Relaxed structures: Ge2BiSbTe5

In Ge2BiSbTe5, every Te atom was replaced by S or Se. Each began in the structure of Ge2BiSbTe5, and the atoms and the lattice relaxed within its symmetry.

Ge2BiSbTe5 (R3m), relaxed in optB86b-vdW (VASP):
{"group": "R3m", "cell": {"a": 4.259, "c": 53.649}, "sites": [["Bi", "3a", 0, 0, 0.6913], ["Ge", "3a", 0, 0, 0.5071], ["Ge", "3a", 0, 0, 0.9075], ["Sb", "3a", 0, 0, 0.1017], ["Te", "3a", 0, 0, 0.2008], ["Te", "3a", 0, 0, 0.3985], ["Te", "3a", 0, 0, 0.6008], ["Te", "3a", 0, 0, 0.8014], ["Te", "3a", 0, 0, 0.9909]]}

Ge2BiSbTe5 (R3m), relaxed in vdW-DF3-opt1 (Quantum ESPRESSO):
{"group": "R3m", "cell": {"a": 4.229, "c": 53.266}, "sites": [["Bi", "3a", 0, 0, 0.3088], ["Ge", "3a", 0, 0, 0.0927], ["Ge", "3a", 0, 0, 0.4926], ["Sb", "3a", 0, 0, 0.898], ["Te", "3a", 0, 0, 0.0092], ["Te", "3a", 0, 0, 0.1982], ["Te", "3a", 0, 0, 0.3998], ["Te", "3a", 0, 0, 0.6015], ["Te", "3a", 0, 0, 0.7994]]}

Ge2BiSbTe5 (R3m), relaxed in LDA (CP2K):
{"group": "R3m", "cell": {"a": 4.201, "c": 52.627}, "sites": [["Bi", "3a", 0, 0, 0.3089], ["Ge", "3a", 0, 0, 0.0931], ["Ge", "3a", 0, 0, 0.4928], ["Sb", "3a", 0, 0, 0.8979], ["Te", "3a", 0, 0, 0.0095], ["Te", "3a", 0, 0, 0.1977], ["Te", "3a", 0, 0, 0.3998], ["Te", "3a", 0, 0, 0.6014], ["Te", "3a", 0, 0, 0.7991]]}

Ge2BiSbS5 (R3m), relaxed in r2SCAN+rVV10 (our DFT code):
{"group": "R3m", "cell": {"a": 3.842, "c": 49.42}, "sites": [["Bi", "3a", 0, 0, 0.6907], ["Ge", "3a", 0, 0, 0.5086], ["Ge", "3a", 0, 0, 0.9112], ["S", "3a", 0, 0, 0.1992], ["S", "3a", 0, 0, 0.3978], ["S", "3a", 0, 0, 0.6014], ["S", "3a", 0, 0, 0.7973], ["S", "3a", 0, 0, 0.9935], ["Sb", "3a", 0, 0, 0.1004]]}

Ge2BiSbS5 (R3m), relaxed in rVV10 (our DFT code):
{"group": "R3m", "cell": {"a": 3.929, "c": 49.63}, "sites": [["Bi", "3a", 0, 0, 0.3103], ["Ge", "3a", 0, 0, 0.0875], ["Ge", "3a", 0, 0, 0.4913], ["S", "3a", 0, 0, 0.0075], ["S", "3a", 0, 0, 0.2031], ["S", "3a", 0, 0, 0.397], ["S", "3a", 0, 0, 0.6028], ["S", "3a", 0, 0, 0.8004], ["Sb", "3a", 0, 0, 0.9002]]}

Ge2BiSbSe5 (R3m), relaxed in r2SCAN+rVV10 (our DFT code):
{"group": "R3m", "cell": {"a": 3.985, "c": 51.167}, "sites": [["Bi", "3a", 0, 0, 0.6911], ["Ge", "3a", 0, 0, 0.5079], ["Ge", "3a", 0, 0, 0.9098], ["Sb", "3a", 0, 0, 0.1009], ["Se", "3a", 0, 0, 0.1996], ["Se", "3a", 0, 0, 0.398], ["Se", "3a", 0, 0, 0.6011], ["Se", "3a", 0, 0, 0.7988], ["Se", "3a", 0, 0, 0.9927]]}

Ge2BiSbSe5 (R3m), relaxed in optB86b-vdW (VASP):
{"group": "R3m", "cell": {"a": 4.014, "c": 50.647}, "sites": [["Bi", "3a", 0, 0, 0.6905], ["Ge", "3a", 0, 0, 0.5077], ["Ge", "3a", 0, 0, 0.9094], ["Sb", "3a", 0, 0, 0.101], ["Se", "3a", 0, 0, 0.2004], ["Se", "3a", 0, 0, 0.398], ["Se", "3a", 0, 0, 0.6018], ["Se", "3a", 0, 0, 0.7998], ["Se", "3a", 0, 0, 0.9914]]}

Ge2BiSbSe5 (R3m), relaxed in vdW-DF3-opt1 (Quantum ESPRESSO):
{"group": "R3m", "cell": {"a": 3.98, "c": 50.194}, "sites": [["Bi", "3a", 0, 0, 0.3096], ["Ge", "3a", 0, 0, 0.0908], ["Ge", "3a", 0, 0, 0.492], ["Sb", "3a", 0, 0, 0.8986], ["Se", "3a", 0, 0, 0.0087], ["Se", "3a", 0, 0, 0.1997], ["Se", "3a", 0, 0, 0.3989], ["Se", "3a", 0, 0, 0.6019], ["Se", "3a", 0, 0, 0.7997]]}

Ge2BiSbSe5 (R3m), relaxed in LDA (CP2K):
{"group": "R3m", "cell": {"a": 3.943, "c": 49.322}, "sites": [["Bi", "3a", 0, 0, 0.3099], ["Ge", "3a", 0, 0, 0.0915], ["Ge", "3a", 0, 0, 0.4922], ["Sb", "3a", 0, 0, 0.8983], ["Se", "3a", 0, 0, 0.0098], ["Se", "3a", 0, 0, 0.1984], ["Se", "3a", 0, 0, 0.399], ["Se", "3a", 0, 0, 0.6018], ["Se", "3a", 0, 0, 0.7992]]}
